Relaxed structures: Au2CuPbTe4

In Au2CuPbTe4, a fraction x of the Pb atoms was replaced by Zr. Every composition used one cell of 16 atoms with 2 of these sites, and the atoms and the lattice relaxed.

Au2CuPbTe4 (Fmm2), relaxed in r2SCAN (doubtful: the k-mesh, or the interpolation on it, may be too coarse):
{"group": "Fmm2", "cell": {"a": 8.9, "b": 8.924, "c": 12.544}, "sites": [["Au", "8b", 0.25, 0.25, 0.2501], ["Cu", "4a", 0, 0, 0.0004], ["Pb", "4a", 0, 0, 0.4994], ["Te", "8c", 0, 0.2215, 0.8712], ["Te", "8d", 0.2225, 0, 0.1288]]}

Au2CuPbTe4 (Fmm2), relaxed in PBEsol (doubtful: the k-mesh, or the interpolation on it, may be too coarse):
{"group": "Fmm2", "cell": {"a": 8.841, "b": 8.87, "c": 12.387}, "sites": [["Au", "8b", 0.25, 0.25, 0.25], ["Cu", "4a", 0, 0, 0.0004], ["Pb", "4a", 0, 0, 0.4994], ["Te", "8c", 0, 0.22, 0.8706], ["Te", "8d", 0.221, 0, 0.1295]]}

Au2CuPbTe4 (Fmm2), relaxed in r2SCAN+rVV10 (doubtful: the k-mesh, or the interpolation on it, may be too coarse):
{"group": "Fmm2", "cell": {"a": 8.848, "b": 8.874, "c": 12.457}, "sites": [["Au", "8b", 0.25, 0.25, 0.2501], ["Cu", "4a", 0, 0, 0.0005], ["Pb", "4a", 0, 0, 0.4992], ["Te", "8c", 0, 0.2212, 0.8713], ["Te", "8d", 0.2225, 0, 0.1288]]}

Au2CuPbTe4 (Fmm2), relaxed in HSE06 (doubtful: the k-mesh, or the interpolation on it, may be too coarse):
{"group": "Fmm2", "cell": {"a": 8.831, "b": 8.844, "c": 12.724}, "sites": [["Au", "8b", 0.25, 0.25, 0.2501], ["Cu", "4a", 0, 0, 0.0001], ["Pb", "4a", 0, 0, 0.4999], ["Te", "8c", 0, 0.2268, 0.872], ["Te", "8d", 0.227, 0, 0.1279]]}

Au2CuPbTe4 (Fmm2), relaxed in HSEsol (doubtful: the k-mesh, or the interpolation on it, may be too coarse):
{"group": "Fmm2", "cell": {"a": 8.726, "b": 8.739, "c": 12.559}, "sites": [["Au", "8b", 0.25, 0.25, 0.2501], ["Cu", "4a", 0, 0, 0.0001], ["Pb", "4a", 0, 0, 0.4999], ["Te", "8c", 0, 0.2258, 0.8721], ["Te", "8d", 0.226, 0, 0.1279]]}

Au4Cu2ZrPbTe8 (Amm2), relaxed in PBEsol:
{"group": "Amm2", "cell": {"a": 8.796, "b": 8.793, "c": 12.368}, "sites": [["Au", "8f", 0.2503, 0.2477, 0.7495], ["Cu", "2a", 0, 0, 0.0019], ["Cu", "2b", 0.5, 0, 0.4982], ["Pb", "2b", 0.5, 0, 0.0014], ["Te", "4c", 0.2199, 0, 0.8727], ["Te", "4c", 0.264, 0, 0.3771], ["Te", "4d", 0, 0.2342, 0.1211], ["Te", "4e", 0.5, 0.2205, 0.6296], ["Zr", "2a", 0, 0, 0.4995]]}

Au4Cu2ZrPbTe8 (Amm2), relaxed in r2SCAN+rVV10:
{"group": "Amm2", "cell": {"a": 8.816, "b": 8.808, "c": 12.452}, "sites": [["Au", "8f", 0.2512, 0.2465, 0.7493], ["Cu", "2a", 0, 0, 0.0016], ["Cu", "2b", 0.5, 0, 0.4982], ["Pb", "2b", 0.5, 0, 0.0017], ["Te", "4c", 0.2213, 0, 0.8737], ["Te", "4c", 0.2635, 0, 0.377], ["Te", "4d", 0, 0.2343, 0.1213], ["Te", "4e", 0.5, 0.2215, 0.6288], ["Zr", "2a", 0, 0, 0.4995]]}

Au4Cu2ZrPbTe8 (Amm2), relaxed in HSE06:
{"group": "Amm2", "cell": {"a": 8.818, "b": 8.788, "c": 12.733}, "sites": [["Au", "8f", 0.2519, 0.2464, 0.7492], ["Cu", "2a", 0, 0, 0.0009], ["Cu", "2b", 0.5, 0, 0.4981], ["Pb", "2b", 0.5, 0, 0.0015], ["Te", "4c", 0.2257, 0, 0.8741], ["Te", "4c", 0.2603, 0, 0.3775], ["Te", "4d", 0, 0.2371, 0.1216], ["Te", "4e", 0.5, 0.2256, 0.6282], ["Zr", "2a", 0, 0, 0.4997]]}

Au4Cu2ZrPbTe8 (Amm2), relaxed in HSEsol:
{"group": "Amm2", "cell": {"a": 8.727, "b": 8.714, "c": 12.503}, "sites": [["Au", "8f", 0.2514, 0.2471, 0.7493], ["Cu", "2a", 0, 0, 0.0009], ["Cu", "2b", 0.5, 0, 0.4977], ["Pb", "2b", 0.5, 0, 0.0015], ["Te", "4c", 0.2248, 0, 0.8737], ["Te", "4c", 0.2616, 0, 0.3772], ["Te", "4d", 0, 0.2348, 0.122], ["Te", "4e", 0.5, 0.2245, 0.6281], ["Zr", "2a", 0, 0, 0.5006]]}

Au2CuZrTe4 (Fmm2), relaxed in r2SCAN (doubtful: the k-mesh, or the interpolation on it, may be too coarse):
{"group": "Fmm2", "cell": {"a": 8.831, "b": 8.875, "c": 12.426}, "sites": [["Au", "8b", 0.25, 0.25, 0.2499], ["Cu", "4a", 0, 0, 0.9999], ["Te", "8c", 0, 0.2357, 0.8795], ["Te", "8d", 0.2362, 0, 0.121], ["Zr", "4a", 0, 0, 0.4995]]}

Au2CuZrTe4 (Fmm2), relaxed in PBEsol (doubtful: the k-mesh, or the interpolation on it, may be too coarse):
{"group": "Fmm2", "cell": {"a": 8.781, "b": 8.807, "c": 12.204}, "sites": [["Au", "8b", 0.25, 0.25, 0.2499], ["Cu", "4a", 0, 0, 0.9998], ["Te", "8c", 0, 0.2348, 0.8793], ["Te", "8d", 0.2348, 0, 0.121], ["Zr", "4a", 0, 0, 0.4998]]}

Au2CuZrTe4 (Fmm2), relaxed in r2SCAN+rVV10 (doubtful: the k-mesh, or the interpolation on it, may be too coarse):
{"group": "Fmm2", "cell": {"a": 8.799, "b": 8.842, "c": 12.303}, "sites": [["Au", "8b", 0.25, 0.25, 0.2498], ["Cu", "4a", 0, 0, 0.9999], ["Te", "8c", 0, 0.2349, 0.8794], ["Te", "8d", 0.2354, 0, 0.1211], ["Zr", "4a", 0, 0, 0.4994]]}

Au2CuZrTe4 (Fmm2), relaxed in HSE06 (doubtful: the k-mesh, or the interpolation on it, may be too coarse):
{"group": "Fmm2", "cell": {"a": 8.452, "b": 9.001, "c": 12.84}, "sites": [["Au", "8b", 0.25, 0.25, 0.248], ["Cu", "4a", 0, 0, 0.0007], ["Te", "8c", 0, 0.2336, 0.8809], ["Te", "8d", 0.2439, 0, 0.1242], ["Zr", "4a", 0, 0, 0.493]]}

Au2CuZrTe4 (Fmm2), relaxed in HSEsol (doubtful: it relaxed to a cell whose proportions differ from the given one's by over 8%):
{"group": "Fmm2", "cell": {"a": 8.263, "b": 8.95, "c": 12.702}, "sites": [["Au", "8b", 0.25, 0.25, 0.2468], ["Cu", "4a", 0, 0, 0.0013], ["Te", "8c", 0, 0.2303, 0.8816], ["Te", "8d", 0.2441, 0, 0.1257], ["Zr", "4a", 0, 0, 0.4903]]}
